Computed properties of Lu3S2 (R-3m)

Lu3S2 was modelled from Sc3S2 (R-3m) by replacing Sc by Lu.

Structure relaxed by r2SCAN in a DFT program. Relaxed separately: the hybrid HSE06, PBEsol and the machine-learned potential PET-OMat-S.

Computing times, on virtual CPUs of a shared AMD EPYC server
Method | k-points | One run
r2SCAN | 11×11×11 | 69 s on 1 CPU
PBEsol | 11×11×11 | 62 s on 1 CPU
r2SCAN+SOC | 11×11×11 | 77 s on 2 CPUs
HSE06 | 9×9×9 | 32 s on 12 CPUs
PET-OMat-S | n/a | under 1 s on 1 CPU
One run is the wall time to compute the 5-atom cell from scratch, at fixed geometry with those k-points, plus any analysis of its bands, orbitals and charges, which differs between methods.

The formation energy's elemental references include the S8 molecule. HSE06 tends to make a metal's bands too wide and its moments too large, so a GGA is often nearer to measurement. The density of states is a broadened average over interpolated bands, and can be 20% or more from the value at the Fermi level itself.

{"space_group": "R-3m (No. 166, hexagonal axes)", "abc_angstrom": [3.701, 3.701, 27.796], "angles": [90, 90, 120], "sites": [["S", "6c", 0, 0, 0.3904], ["Lu", "3a", 0, 0, 0], ["Lu", "6c", 0, 0, 0.2145]]}

Property | Method and value
Formation energy (eV/atom) | r2SCAN gives −1.716, HSE06 gives −1.645, PBEsol gives −1.577, PET-OMat-S gives −1.522
Volume per atom (Å³) | r2SCAN gives 21.99, HSE06 gives 22.36, PBEsol gives 21.18, PET-OMat-S gives 22.14
Bulk modulus (GPa) | HSE06 gives 80, PBEsol gives 86, PET-OMat-S gives 79
Density of states at E_F (states/eV per atom) | r2SCAN gives 0.67, HSE06 gives 0.51, PBEsol gives 0.77
Shear modulus (GPa) | HSE06 gives 54, PBEsol gives 51, PET-OMat-S gives 46
Debye temperature from elasticity (K) | HSE06 gives 291, PBEsol gives 281, PET-OMat-S gives 269
Highest phonon at Γ (cm⁻¹) | r2SCAN gives 290, HSE06 gives 285, PBEsol gives 300, PET-OMat-S gives 286

It has no band gap in r2SCAN, and the states at the Fermi level are mainly Lu d. It has none in HSE06 either.

At 0 K, r2SCAN finds no imaginary vibration at the zone centre.